Relaxed structures from a DFT study of Ir on Ti's site in TiO2 (I41/amd)

They can include metastable forms and reference structures, such as a clean host or a free molecule. Learned potentials proposed many of the starting structures, and made any amorphous part.

A periodic cell (IrO48Ti23, charge +4, net moment 1 μB), relaxed in DD-RSH-CAM:
72
Lattice="0 0 9.58 -7.5551 7.5551 0 -9.4438 -1.8888 4.79" pbc="T T T"
Ti -3.864 2.852 1.141
Ti -7.534 6.357 1.258
O -5.696 2.812 1.619
O -9.415 6.652 1.62
O -7.598 2.732 3.174
O -3.835 2.844 3.173
O -7.559 6.543 3.176
O -11.309 6.607 3.152
Ti -9.488 3.005 3.421
Ti -5.627 -0.962 3.593
Ti -5.737 2.83 3.621
Ti -9.444 6.696 3.552
O -9.445 0.94 4.012
O -5.64 0.935 4.026
O -1.867 0.975 4.009
O -13.216 4.722 4.003
O -5.692 4.708 4.009
O -9.449 4.703 4.101
O -5.636 -0.951 5.551
O -13.263 2.84 5.552
O -5.687 2.825 5.553
O -9.471 6.682 5.579
O -9.452 -0.761 5.707
O -9.434 2.647 5.683
Ti -5.582 0.924 5.93
Ti -1.905 1.049 5.982
Ti -13.221 4.721 5.977
Ti -5.674 4.705 5.971
Ti -9.465 4.973 6.047
Ir -9.445 0.945 6.133
O -3.748 0.967 6.408
O -11.313 4.691 6.399
O -7.583 4.694 6.412
O -15.132 4.76 6.401
O -7.515 0.924 6.456
O -11.372 0.967 6.454
O -9.446 0.952 7.915
O -13.221 4.718 7.931
O -5.687 4.721 7.944
O -5.607 0.925 7.965
O -1.844 1.039 7.963
O -9.44 4.774 7.965
Ti -7.555 4.636 8.341
Ti -7.343 0.898 8.417
Ti -3.709 0.949 8.409
Ti -11.546 0.995 8.42
Ti -15.095 4.698 8.372
Ti -11.35 4.745 8.373
O -7.54 -0.954 8.801
O -11.342 2.842 8.803
O -7.558 2.802 8.8
O -3.792 2.842 8.814
O -11.295 6.622 8.798
O -7.546 6.627 8.889
O -3.765 0.953 10.341
O -15.094 4.706 10.339
O -11.355 4.739 10.339
O -7.562 0.913 10.351
O -11.342 0.976 10.353
O -7.541 4.65 10.372
Ti -7.477 -1.008 10.752
Ti -7.539 2.727 10.772
Ti -11.406 2.896 10.756
Ti -11.32 6.627 10.76
O -9.43 -1.037 11.174
O -5.652 -0.947 11.198
O -13.237 2.843 11.2
O -9.458 2.922 11.18
O -11.331 2.794 12.749
O -7.553 -0.909 12.751
Ti -9.398 -1.122 12.989
Ti -13.26 2.851 13.173

A periodic cell (IrO48Ti23, charge +3, net moment 2 μB), relaxed in DD-RSH-CAM:
72
Lattice="0 0 9.58 -7.5551 7.5551 0 -9.4438 -1.8888 4.79" pbc="T T T"
Ti -3.866 2.84 1.135
Ti -7.541 6.514 1.243
O -5.678 2.834 1.601
O -9.446 6.602 1.634
O -3.777 2.84 3.129
O -7.563 2.804 3.163
O -11.326 6.601 3.163
O -7.557 6.574 3.167
Ti -9.467 2.954 3.461
Ti -5.657 -0.962 3.593
Ti -5.707 2.835 3.606
Ti -9.455 6.66 3.555
O -5.63 0.942 4.009
O -1.871 0.954 4.005
O -13.226 4.716 4.012
O -5.662 4.714 4.016
O -9.44 0.998 4.145
O -9.449 4.686 4.095
O -13.221 2.828 5.546
O -5.684 2.827 5.543
O -9.445 -0.96 5.605
O -5.647 -0.952 5.554
O -9.441 6.674 5.575
O -9.444 2.812 5.83
Ti -5.569 0.927 5.931
Ir -9.44 0.871 6.024
Ti -1.863 1.012 5.999
Ti -13.228 4.713 5.981
Ti -5.674 4.712 5.976
Ti -9.454 4.944 6.072
O -11.31 0.93 6.356
O -7.572 0.915 6.361
O -3.761 0.96 6.4
O -15.107 4.71 6.42
O -11.315 4.692 6.409
O -7.575 4.683 6.412
O -9.443 0.869 7.902
O -5.665 0.931 7.925
O -13.214 4.721 7.947
O -5.678 4.718 7.943
O -1.877 0.975 7.963
O -9.439 4.812 7.98
Ti -7.42 0.904 8.427
Ti -3.734 0.937 8.394
Ti -11.463 0.962 8.416
Ti -15.095 4.704 8.379
Ti -11.35 4.738 8.383
Ti -7.547 4.681 8.371
O -7.553 -0.952 8.807
O -11.303 2.829 8.794
O -7.584 2.819 8.794
O -3.807 2.83 8.795
O -11.333 6.616 8.806
O -7.533 6.622 8.826
O -7.536 0.94 10.332
O -3.779 0.944 10.338
O -11.358 0.961 10.328
O -11.357 4.723 10.345
O -15.129 4.718 10.354
O -7.551 4.704 10.351
Ti -7.524 -0.986 10.783
Ti -7.545 2.808 10.755
Ti -11.392 2.881 10.759
Ti -11.339 6.618 10.774
O -5.67 -0.95 11.204
O -9.44 -0.928 11.227
O -13.23 2.839 11.192
O -9.447 2.882 11.202
O -11.331 2.82 12.74
O -7.557 -0.93 12.755
Ti -9.415 -1.051 13.141
Ti -13.244 2.845 13.168

A periodic cell (IrO48Ti23, charge +1, net moment 2 μB), relaxed in DD-RSH-CAM:
72
Lattice="0 0 9.58 -7.5551 7.5551 0 -9.4438 -1.8888 4.79" pbc="T T T"
Ti -3.806 2.835 1.145
Ti -7.553 6.573 1.228
O -5.675 2.839 1.617
O -9.445 6.607 1.636
O -7.553 2.834 3.162
O -3.784 2.831 3.155
O -11.328 6.593 3.163
O -7.559 6.586 3.176
Ti -5.658 -0.957 3.59
Ti -9.456 2.832 3.552
Ti -5.693 2.85 3.593
Ti -9.45 6.601 3.594
O -9.444 0.947 3.998
O -5.651 0.946 4.01
O -1.887 0.933 4.02
O -13.217 4.721 4.013
O -5.662 4.727 4.018
O -9.446 4.686 4.063
O -5.652 -0.951 5.546
O -13.241 2.838 5.547
O -5.665 2.841 5.548
O -9.445 -0.913 5.639
O -9.443 2.799 5.647
O -9.444 6.61 5.571
Ti -5.638 0.942 5.936
Ir -9.444 0.95 6.028
Ti -1.893 0.953 5.985
Ti -13.221 4.721 5.985
Ti -5.672 4.722 5.983
Ti -9.446 4.77 6.02
O -11.376 0.941 6.385
O -7.512 0.943 6.385
O -3.769 0.943 6.408
O -15.11 4.732 6.422
O -11.331 4.719 6.421
O -7.555 4.734 6.426
O -9.443 0.943 7.924
O -5.658 0.937 7.947
O -1.888 0.938 7.953
O -13.22 4.717 7.953
O -9.438 4.738 7.967
O -5.669 4.732 7.953
Ti -11.427 0.942 8.401
Ti -7.459 0.943 8.401
Ti -3.75 0.928 8.382
Ti -15.103 4.725 8.381
Ti -11.339 4.717 8.383
Ti -7.548 4.732 8.386
O -7.548 -0.94 8.807
O -11.331 2.826 8.807
O -7.546 2.843 8.809
O -3.783 2.83 8.799
O -11.327 6.604 8.807
O -7.546 6.645 8.849
O -11.351 0.941 10.339
O -7.547 0.947 10.338
O -3.789 0.936 10.337
O -15.117 4.728 10.349
O -11.336 4.716 10.348
O -7.561 4.726 10.36
Ti -7.533 -0.959 10.775
Ti -11.355 2.846 10.773
Ti -7.547 2.827 10.771
Ti -11.328 6.611 10.772
O -9.441 -0.928 11.222
O -5.663 -0.944 11.199
O -13.227 2.841 11.198
O -9.446 2.828 11.22
O -7.546 -0.951 12.74
O -11.34 2.832 12.739
Ti -9.428 -0.942 13.14
Ti -13.228 2.846 13.168
